Relaxed structures: CdO

The crystal structure of CdO was changed from zinc blende to R3m, Pm-3m, rocksalt or wurtzite. The composition was held, and the atoms and the lattice relaxed within each structure's symmetry.

CdO (F-43m), relaxed in revTPSS (VASP):
{"group": "F-43m", "cell": {"a": 5.114}, "sites": [["Cd", "4a", 0, 0, 0], ["O", "4c", 0.25, 0.25, 0.25]]}

CdO (Pm-3m), unstable to distortion according to a learned potential, relaxed in revTPSS (VASP):
{"group": "Pm-3m", "cell": {"a": 2.898}, "sites": [["Cd", "1a", 0, 0, 0], ["O", "1b", 0.5, 0.5, 0.5]]}
